Relaxed structures: RuCoSi4

Hydrostatic pressure was applied to RuCoSi4. The atoms and the lattice relaxed at each pressure.

RuCoSi4 (R-3m), at 5 GPa, relaxed in PBEsol (VASP):
{"group": "R-3m", "cell": {"a": 3.709, "c": 20.052}, "sites": [["Co", "3b", 0, 0, 0.5], ["Ru", "3a", 0, 0, 0], ["Si", "6c", 0, 0, 0.1255], ["Si", "6c", 0, 0, 0.3887]]}

RuCoSi4 (R-3m), at 10 GPa, relaxed in PBEsol (VASP):
{"group": "R-3m", "cell": {"a": 3.679, "c": 19.922}, "sites": [["Co", "3b", 0, 0, 0.5], ["Ru", "3a", 0, 0, 0], ["Si", "6c", 0, 0, 0.1256], ["Si", "6c", 0, 0, 0.3888]]}

RuCoSi4 (R-3m), at 20 GPa, relaxed in PBEsol (VASP):
{"group": "R-3m", "cell": {"a": 3.625, "c": 19.718}, "sites": [["Co", "3b", 0, 0, 0.5], ["Ru", "3a", 0, 0, 0], ["Si", "6c", 0, 0, 0.1256], ["Si", "6c", 0, 0, 0.389]]}
